Computed properties of Pb3Zr2HfO9 (Amm2)

Pb3Zr2HfO9 was built from Pb3Zr2TiO9 (Amm2; itself made from PbZrO3 by substitution) by replacing Ti by Hf.

How was it computed?
VASP relaxed the cell in PBE, with PBE PAW potentials (O, Zr_sv, Hf_pv, Pb_d), a 520 eV cutoff, Gaussian smearing of 0.02 eV. That geometry also served for LAK (VASP). A copy was also relaxed with the machine-learned potential SevenNet-l3i5.

Computing times, on virtual CPUs of a shared server
Method | k-points | One run
PBE (VASP) | 6×5×5 | 3.7 min on 6 CPUs
LAK (VASP) | 6×5×5 | 6.5 min on 6 CPUs
SevenNet-l3i5 | n/a | under 1 s on 1 CPU
One run is the wall time to compute the 15-atom cell from scratch, at fixed geometry with those k-points, plus any analysis of its bands, orbitals and charges, which differs between methods.

Spin-orbit coupling is left out of the properties listed below, though the crystal holds Pb.

What does the calculation predict?
Property | PBE | SevenNet-l3i5 | LAK
Band gap (eV) | 2.69 | n/a | 3.26
Formation energy (eV/atom) | −2.529 | −2.475 | n/a
Volume per atom (Å³) | 14.85 | 15.01 | n/a
Harmonic-mean electron mass (m_e) | 0.352 | n/a | 0.363

In PBE the gap is indirect; the valence edge is mainly O p and Pb s; the conduction edge is mainly Pb p.

What is known of its stability?
At 0 K, SevenNet-l3i5 finds it unstable, with imaginary vibration at the zone centre (down to 64i cm⁻¹).

Where are the atoms?
The crystal is orthorhombic (Amm2). Its primitive cell in fractional coordinates:
a, b, c = 4.159, 9.539, 9.539 Å; α, β, γ = 36.07°, 90°, 90°
O 0.5 0.8325 0.363
O 0.5 0.363 0.8325
O 0 0.185 0.185
O 0.5 0.5011 0.0289
O 0.5 0.0289 0.5011
O 0 0.8525 0.8525
O 0.5 0.1702 0.6946
O 0.5 0.6946 0.1702
O 0 0.518 0.518
Hf 0.5 0.5037 0.5037
Zr 0.5 0.1693 0.1693
Zr 0.5 0.8368 0.8368
Pb 0 0.3174 0.3174
Pb 0 0.984 0.984
Pb 0 0.6501 0.6501